Relaxed structures: TiMo2PtS8

One point defect at a time was put into TiMo2PtS8: S vacancy (site 6 of 8); S-on-Mo antisite (site 1 of 2); Mo vacancy (site 2 of 2). The perfect cell has 36 atoms. Its lattice was held, and the atoms relaxed.

A neutral S vacancy (site 6 of 8) in TiMo2PtS8 (P3m1), 36-atom cell, relaxed in PBE+D3(BJ) (VASP):
{"group": "P31m", "cell": {"a": 5.591, "c": 23.529}, "sites": [["Mo", "1a", 0, 0, 0.8751], ["Mo", "2b", "1/3", "2/3", 0.8751], ["Mo", "3c", 0, 0.3385, 0.6219], ["Pt", "3c", 0, 0.3333, 0.1359], ["S", "1a", 0, 0, 0.0656], ["S", "1a", 0, 0, 0.1966], ["S", "1a", 0, 0, 0.5603], ["S", "2b", "1/3", "2/3", 0.0656], ["S", "2b", "1/3", "2/3", 0.1966], ["S", "2b", "1/3", "2/3", 0.5557], ["S", "2b", "1/3", "2/3", 0.6872], ["S", "3c", 0, 0.333, 0.4343], ["S", "3c", 0, 0.3332, 0.9406], ["S", "3c", 0, 0.3333, 0.8097], ["S", "3c", 0, 0.3335, 0.3053], ["Ti", "1a", 0, 0, 0.3705], ["Ti", "2b", "1/3", "2/3", 0.3707]]}

A neutral S-on-Mo antisite (site 1 of 2) in TiMo2PtS8 (P3m1), 36-atom cell, relaxed in PBE+D3(BJ) (VASP):
{"group": "P31m", "cell": {"a": 5.591, "c": 23.529}, "sites": [["Mo", "2b", "1/3", "2/3", 0.6303], ["Mo", "3c", 0, 0.6671, 0.8756], ["Pt", "1a", 0, 0, 0.1298], ["Pt", "2b", "1/3", "2/3", 0.1362], ["S", "1a", 0, 0, 0.3065], ["S", "1a", 0, 0, 0.4351], ["S", "1a", 0, 0, 0.5943], ["S", "1a", 0, 0, 0.8105], ["S", "1a", 0, 0, 0.9416], ["S", "2b", "1/3", "2/3", 0.3053], ["S", "2b", "1/3", "2/3", 0.4346], ["S", "2b", "1/3", "2/3", 0.8101], ["S", "2b", "1/3", "2/3", 0.9407], ["S", "3c", 0, 0.6164, 0.0641], ["S", "3c", 0, 0.6517, 0.5581], ["S", "3c", 0, 0.6528, 0.6922], ["S", "3c", 0, 0.6903, 0.1952], ["Ti", "3c", 0, 0.6661, 0.3708]]}

A neutral Mo vacancy (site 2 of 2) in TiMo2PtS8 (P3m1), 36-atom cell, relaxed in PBE+D3(BJ) (VASP):
{"group": "P31m", "cell": {"a": 5.591, "c": 23.529}, "sites": [["Mo", "2b", "1/3", "2/3", 0.8818], ["Mo", "3c", 0, 0.3335, 0.6305], ["Pt", "3c", 0, 0.3301, 0.112], ["S", "1a", 0, 0, 0.0505], ["S", "1a", 0, 0, 0.1819], ["S", "1a", 0, 0, 0.565], ["S", "1a", 0, 0, 0.6958], ["S", "2b", "1/3", "2/3", 0.0498], ["S", "2b", "1/3", "2/3", 0.1812], ["S", "2b", "1/3", "2/3", 0.5649], ["S", "2b", "1/3", "2/3", 0.6959], ["S", "3c", 0, 0.3317, 0.3083], ["S", "3c", 0, 0.3351, 0.4382], ["S", "3c", 0, 0.3541, 0.8178], ["S", "3c", 0, 0.3541, 0.948], ["Ti", "1a", 0, 0, 0.3752], ["Ti", "2b", "1/3", "2/3", 0.3722]]}
